Relaxed structures: TlI

The crystal structure of TlI was changed from Cmcm to CsCl type or rocksalt. The composition was held, and the atoms and the lattice relaxed within each structure's symmetry.

TlI (Cmcm), relaxed in optB88-vdW (VASP):
{"group": "Cmcm", "cell": {"a": 4.608, "b": 13.029, "c": 5.289}, "sites": [["I", "4c", 0, 0.1338, 0.25], ["Tl", "4c", 0, 0.3917, 0.25]]}

TlI (Cmcm), relaxed in LDA (CP2K):
{"group": "Cmcm", "cell": {"a": 4.567, "b": 12.547, "c": 4.968}, "sites": [["I", "4c", 0, 0.1384, 0.25], ["Tl", "4c", 0, 0.3976, 0.25]]}

TlI (Fm-3m), relaxed in optB88-vdW (VASP):
{"group": "Fm-3m", "cell": {"a": 7.011}, "sites": [["I", "4b", 0, 0, 0.5], ["Tl", "4a", 0, 0, 0]]}
